Relaxed structures: Zn3STe2

Films of Zn3STe2 with (100) faces were cut to different thicknesses. Each has the bulk's composition, and bare surfaces. Indices refer to the conventional cell of the ordered crystal (I-4m2). On the cubic axes of the simpler crystal in which S and Te aren't told apart, (100) is of the type {110}. The in-plane lattice was held at the bulk's, and all atoms relaxed.

The (100) surface of Zn3STe2 (I-4m2), 4.2 Å film, relaxed in PBE (GPAW):
12
Lattice="4.2035 0 0 0 17.6599 0 0 0 15.1018" pbc="T T F"
Te 0 10.026 5.7
Te 0 16.889 5.788
Zn 2.102 11.407 6.329
Zn 0 14.468 6.705
Zn 2.102 17.59 7.15
S 2.102 13.504 7.162
S 0 4.674 7.94
Zn 0 8.76 7.952
Zn 2.102 5.638 8.396
Zn 0 2.577 8.773
Te 2.102 8.059 9.314
Te 2.102 1.196 9.402

The (100) surface of Zn3STe2 (I-4m2), 6.3 Å film, relaxed in PBE (GPAW):
18
Lattice="4.2035 0 0 0 17.6599 0 0 0 17.2035" pbc="T T F"
Te 0 15.996 6.229
Te 0 10.489 6.262
S 0 4.479 6.558
Zn 2.102 5.482 6.94
Zn 2.102 17.333 6.896
Zn 2.102 11.779 7.013
Te 2.102 1.657 8.602
Zn 0 3.305 8.602
Te 2.102 7.527 8.602
Zn 0 9.183 8.602
S 2.102 13.464 8.602
Zn 0 14.762 8.602
Zn 2.102 11.779 10.191
Zn 2.102 5.482 10.263
Zn 2.102 17.333 10.307
S 0 4.479 10.646
Te 0 10.489 10.941
Te 0 15.996 10.975
